Relaxed structures: Cd4SSe3

In Cd4SSe3, every Cd atom was replaced by Mg, Hg or Pb. Each began in the structure of Cd4SSe3, and the atoms and the lattice relaxed within its symmetry.

Cd4SSe3 (R3m), relaxed in LDA (VASP):
{"group": "R3m", "cell": {"a": 4.216, "c": 41.352}, "sites": [["Cd", "3a", 0, 0, 0.0008], ["Cd", "3a", 0, 0, 0.2491], ["Cd", "3a", 0, 0, 0.4974], ["Cd", "3a", 0, 0, 0.7526], ["S", "3a", 0, 0, 0.4369], ["Se", "3a", 0, 0, 0.1861], ["Se", "3a", 0, 0, 0.6894], ["Se", "3a", 0, 0, 0.9377]]}

Hg4SSe3 (R3m), relaxed in LDA (VASP):
{"group": "R3m", "cell": {"a": 4.257, "c": 41.762}, "sites": [["Hg", "3a", 0, 0, 0.0007], ["Hg", "3a", 0, 0, 0.2491], ["Hg", "3a", 0, 0, 0.4974], ["Hg", "3a", 0, 0, 0.7526], ["S", "3a", 0, 0, 0.4369], ["Se", "3a", 0, 0, 0.1862], ["Se", "3a", 0, 0, 0.6893], ["Se", "3a", 0, 0, 0.9378]]}

Pb4SSe3 (R3m), unstable to distortion according to a learned potential, relaxed in PBEsol (our DFT code):
{"group": "R3m", "cell": {"a": 4.145, "c": 57.273}, "sites": [["Pb", "3a", 0, 0, 0.0018], ["Pb", "3a", 0, 0, 0.2509], ["Pb", "3a", 0, 0, 0.5041], ["Pb", "3a", 0, 0, 0.7529], ["S", "3a", 0, 0, 0.5609], ["Se", "3a", 0, 0, 0.0598], ["Se", "3a", 0, 0, 0.3086], ["Se", "3a", 0, 0, 0.8109]]}

Pb4SSe3 (R3m), unstable to distortion according to a learned potential, relaxed in LDA (VASP):
{"group": "R3m", "cell": {"a": 4.102, "c": 56.375}, "sites": [["Pb", "3a", 0, 0, 0.0022], ["Pb", "3a", 0, 0, 0.2512], ["Pb", "3a", 0, 0, 0.5045], ["Pb", "3a", 0, 0, 0.7533], ["S", "3a", 0, 0, 0.5605], ["Se", "3a", 0, 0, 0.0594], ["Se", "3a", 0, 0, 0.3083], ["Se", "3a", 0, 0, 0.8105]]}

Hg4SSe3 (R3m), held on the lattice of Cd4SSe3, relaxed in r2SCAN (our DFT code):
{"group": "R3m", "cell": {"a": 4.29, "c": 42.081}, "sites": [["Hg", "3a", 0, 0, 0.0007], ["Hg", "3a", 0, 0, 0.2491], ["Hg", "3a", 0, 0, 0.4974], ["Hg", "3a", 0, 0, 0.7526], ["S", "3a", 0, 0, 0.4369], ["Se", "3a", 0, 0, 0.1862], ["Se", "3a", 0, 0, 0.6894], ["Se", "3a", 0, 0, 0.9378]]}

Hg4SSe3 (R3m), held on the lattice of Cd4SSe3, relaxed in PBEsol (our DFT code):
{"group": "R3m", "cell": {"a": 4.253, "c": 41.717}, "sites": [["Hg", "3a", 0, 0, 0.2473], ["Hg", "3a", 0, 0, 0.5027], ["Hg", "3a", 0, 0, 0.751], ["Hg", "3a", 0, 0, 0.9993], ["S", "3a", 0, 0, 0.5632], ["Se", "3a", 0, 0, 0.0622], ["Se", "3a", 0, 0, 0.3106], ["Se", "3a", 0, 0, 0.8138]]}

Hg4SSe3 (R3m), held on the lattice of Cd4SSe3, relaxed in LDA (VASP):
{"group": "R3m", "cell": {"a": 4.216, "c": 41.351}, "sites": [["Hg", "3a", 0, 0, 0.2472], ["Hg", "3a", 0, 0, 0.5027], ["Hg", "3a", 0, 0, 0.751], ["Hg", "3a", 0, 0, 0.9993], ["S", "3a", 0, 0, 0.5632], ["Se", "3a", 0, 0, 0.0622], ["Se", "3a", 0, 0, 0.3106], ["Se", "3a", 0, 0, 0.8138]]}
